Relaxed structures: C5N4

Biaxial strain was applied to C5N4 in the (11-20) plane. Positive strain is tensile. The atoms and the rest of the lattice relaxed, so that the only stress is the imposed one.

C5N4 (R3c), relaxed in r2SCAN+rVV10 (VASP):
{"group": "R3c", "cell": {"a": 8.641, "c": 11.296}, "sites": [["C", "6a", 0, 0, 0.1271], ["C", "6a", 0, 0, 0.4961], ["C", "18b", 0.0142, 0.1685, 0.1703], ["N", "6a", 0, 0, 0.394], ["N", "18b", 0.0271, 0.3011, 0.2028]]}

C5N4 (R3c), +1% biaxial strain in the (11-20) plane, relaxed in HSE06+D3 (VASP):
{"group": "Cc", "cell": {"a": 9.393, "b": 8.967, "c": 6.527, "beta": 92.82}, "sites": [["C", "4a", 0.0006, 0.1893, 0.995], ["C", "4a", 0.2503, 0.2499, 0.4999], ["C", "4a", 0.3475, 0.3431, 0.1896], ["C", "4a", 0.3767, 0.2499, 0.3737], ["C", "4a", 0.4078, 0.0955, 0.3101], ["N", "4a", 0.0965, 0.1429, 0.0905], ["N", "4a", 0.152, 0.2497, 0.5977], ["N", "4a", 0.3242, 0.4161, 0.0473], ["N", "4a", 0.4308, 0.0244, 0.7598]]}

C5N4 (R3c), +1% biaxial strain in the (11-20) plane, relaxed in rev-vdW-DF2 (VASP):
{"group": "Cc", "cell": {"a": 9.219, "b": 8.733, "c": 6.387, "beta": 93.32}, "sites": [["C", "4a", 0.0032, 0.1837, 0.9972], ["C", "4a", 0.2475, 0.2507, 0.5026], ["C", "4a", 0.3452, 0.3425, 0.1811], ["C", "4a", 0.3767, 0.25, 0.3737], ["C", "4a", 0.4103, 0.0899, 0.3139], ["N", "4a", 0.102, 0.1337, 0.0951], ["N", "4a", 0.1466, 0.251, 0.6026], ["N", "4a", 0.3202, 0.4158, 0.032], ["N", "4a", 0.4348, 0.0349, 0.7653]]}

C5N4 (R3c), +1% biaxial strain in the (11-20) plane, relaxed in r2SCAN+D3(BJ) (VASP):
{"group": "Cc", "cell": {"a": 9.177, "b": 8.685, "c": 6.357, "beta": 93.34}, "sites": [["C", "4a", 0.0034, 0.1837, 0.9974], ["C", "4a", 0.2475, 0.2506, 0.5026], ["C", "4a", 0.3451, 0.3428, 0.181], ["C", "4a", 0.3768, 0.25, 0.3738], ["C", "4a", 0.4102, 0.0897, 0.3137], ["N", "4a", 0.102, 0.1333, 0.0953], ["N", "4a", 0.1466, 0.2509, 0.6026], ["N", "4a", 0.32, 0.4157, 0.0316], ["N", "4a", 0.4349, 0.0353, 0.7655]]}

C5N4 (R3c), +2% biaxial strain in the (11-20) plane, relaxed in HSE06+D3 (VASP):
{"group": "Cc", "cell": {"a": 9.486, "b": 8.957, "c": 6.592, "beta": 92.82}, "sites": [["C", "4a", 0.0001, 0.1916, 0.9948], ["C", "4a", 0.2511, 0.2505, 0.4991], ["C", "4a", 0.3488, 0.3443, 0.1929], ["C", "4a", 0.3765, 0.2498, 0.3744], ["C", "4a", 0.4057, 0.0954, 0.3093], ["N", "4a", 0.0962, 0.147, 0.0885], ["N", "4a", 0.1534, 0.2508, 0.5951], ["N", "4a", 0.327, 0.4176, 0.052], ["N", "4a", 0.4278, 0.0243, 0.7573]]}

C5N4 (R3c), +2% biaxial strain in the (11-20) plane, relaxed in rev-vdW-DF2 (VASP):
{"group": "Cc", "cell": {"a": 9.31, "b": 8.714, "c": 6.45, "beta": 93.32}, "sites": [["C", "4a", 0.0026, 0.1852, 0.9967], ["C", "4a", 0.2483, 0.2514, 0.5019], ["C", "4a", 0.3462, 0.3432, 0.1839], ["C", "4a", 0.3765, 0.25, 0.3745], ["C", "4a", 0.4085, 0.0895, 0.3139], ["N", "4a", 0.1014, 0.1365, 0.0928], ["N", "4a", 0.1481, 0.252, 0.6003], ["N", "4a", 0.3225, 0.4163, 0.0357], ["N", "4a", 0.4324, 0.0352, 0.7639]]}

C5N4 (R3c), +2% biaxial strain in the (11-20) plane, relaxed in r2SCAN+D3(BJ) (VASP):
{"group": "Cc", "cell": {"a": 9.268, "b": 8.667, "c": 6.42, "beta": 93.34}, "sites": [["C", "4a", 0.0027, 0.1852, 0.997], ["C", "4a", 0.2483, 0.2513, 0.5019], ["C", "4a", 0.3461, 0.3435, 0.1838], ["C", "4a", 0.3765, 0.25, 0.3745], ["C", "4a", 0.4086, 0.0894, 0.3136], ["N", "4a", 0.1014, 0.1363, 0.0932], ["N", "4a", 0.148, 0.2518, 0.6002], ["N", "4a", 0.3222, 0.4162, 0.0353], ["N", "4a", 0.4326, 0.0355, 0.7639]]}

C5N4 (R3c), +3% biaxial strain in the (11-20) plane, relaxed in HSE06+D3 (VASP):
{"group": "Cc", "cell": {"a": 9.579, "b": 8.959, "c": 6.657, "beta": 92.82}, "sites": [["C", "4a", 0.2518, 0.2512, 0.4982], ["C", "4a", 0.3506, 0.3459, 0.1966], ["C", "4a", 0.3762, 0.2497, 0.375], ["C", "4a", 0.4031, 0.0955, 0.3077], ["C", "4a", 0.4996, 0.3051, 0.4949], ["N", "4a", 0.0961, 0.1529, 0.0875], ["N", "4a", 0.1547, 0.2521, 0.5926], ["N", "4a", 0.3308, 0.4201, 0.0575], ["N", "4a", 0.4236, 0.0237, 0.7534]]}

C5N4 (R3c), +3% biaxial strain in the (11-20) plane, relaxed in rev-vdW-DF2 (VASP):
{"group": "Cc", "cell": {"a": 9.402, "b": 8.696, "c": 6.513, "beta": 93.32}, "sites": [["C", "4a", 0.0019, 0.1867, 0.9962], ["C", "4a", 0.2492, 0.252, 0.501], ["C", "4a", 0.3472, 0.3438, 0.1866], ["C", "4a", 0.3763, 0.2499, 0.3752], ["C", "4a", 0.4068, 0.0892, 0.3139], ["N", "4a", 0.1007, 0.1395, 0.0908], ["N", "4a", 0.1495, 0.253, 0.5979], ["N", "4a", 0.3249, 0.4167, 0.0393], ["N", "4a", 0.4299, 0.0356, 0.7626]]}

C5N4 (R3c), +3% biaxial strain in the (11-20) plane, relaxed in r2SCAN+D3(BJ) (VASP):
{"group": "Cc", "cell": {"a": 9.359, "b": 8.649, "c": 6.483, "beta": 93.34}, "sites": [["C", "4a", 0.002, 0.1866, 0.9965], ["C", "4a", 0.2491, 0.2517, 0.5011], ["C", "4a", 0.347, 0.3441, 0.1866], ["C", "4a", 0.3763, 0.25, 0.3752], ["C", "4a", 0.4071, 0.0891, 0.3135], ["N", "4a", 0.1007, 0.139, 0.0911], ["N", "4a", 0.1495, 0.2525, 0.598], ["N", "4a", 0.3243, 0.4167, 0.039], ["N", "4a", 0.4305, 0.0357, 0.7624]]}

C5N4 (R3c), +3% biaxial strain in the (11-20) plane, relaxed in r2SCAN+rVV10 (VASP):
{"group": "Cc", "cell": {"a": 9.305, "b": 8.569, "c": 6.438, "beta": 93.52}, "sites": [["C", "4a", 0.0026, 0.1841, 0.9966], ["C", "4a", 0.2485, 0.2521, 0.5017], ["C", "4a", 0.3461, 0.343, 0.1834], ["C", "4a", 0.3763, 0.25, 0.3752], ["C", "4a", 0.4081, 0.0871, 0.3159], ["N", "4a", 0.1017, 0.1347, 0.0916], ["N", "4a", 0.1484, 0.2531, 0.5991], ["N", "4a", 0.3226, 0.4148, 0.0335], ["N", "4a", 0.4323, 0.0392, 0.7665]]}

C5N4 (R3c), +3% biaxial strain in the (11-20) plane, other dimensions held, relaxed in HSE06+D3 (VASP):
{"group": "Cc", "cell": {"a": 9.579, "b": 8.976, "c": 6.657, "beta": 92.82}, "sites": [["C", "4a", 0.2517, 0.2518, 0.498], ["C", "4a", 0.3512, 0.3462, 0.1968], ["C", "4a", 0.3762, 0.2497, 0.375], ["C", "4a", 0.4023, 0.0958, 0.3073], ["C", "4a", 0.4998, 0.3041, 0.4952], ["N", "4a", 0.0964, 0.1546, 0.0879], ["N", "4a", 0.1546, 0.2531, 0.5925], ["N", "4a", 0.332, 0.4207, 0.058], ["N", "4a", 0.4224, 0.0233, 0.7528]]}

C5N4 (R3c), +3% biaxial strain in the (11-20) plane, other dimensions held, relaxed in rev-vdW-DF2 (VASP):
{"group": "Cc", "cell": {"a": 9.402, "b": 8.754, "c": 6.513, "beta": 93.32}, "sites": [["C", "4a", 0.0019, 0.188, 0.9968], ["C", "4a", 0.2492, 0.2516, 0.501], ["C", "4a", 0.3474, 0.3445, 0.1875], ["C", "4a", 0.3762, 0.25, 0.375], ["C", "4a", 0.4065, 0.0905, 0.3122], ["N", "4a", 0.1007, 0.1415, 0.0918], ["N", "4a", 0.1497, 0.2523, 0.5981], ["N", "4a", 0.3253, 0.4182, 0.0413], ["N", "4a", 0.4295, 0.0332, 0.76]]}

C5N4 (R3c), +3% biaxial strain in the (11-20) plane, other dimensions held, relaxed in r2SCAN+D3(BJ) (VASP):
{"group": "Cc", "cell": {"a": 9.359, "b": 8.712, "c": 6.483, "beta": 93.34}, "sites": [["C", "4a", 0.002, 0.1875, 0.9969], ["C", "4a", 0.2492, 0.2513, 0.501], ["C", "4a", 0.3471, 0.3446, 0.1873], ["C", "4a", 0.3763, 0.25, 0.3749], ["C", "4a", 0.407, 0.0905, 0.312], ["N", "4a", 0.1005, 0.1405, 0.0921], ["N", "4a", 0.1498, 0.2518, 0.5982], ["N", "4a", 0.3244, 0.4178, 0.0407], ["N", "4a", 0.4303, 0.0333, 0.7604]]}
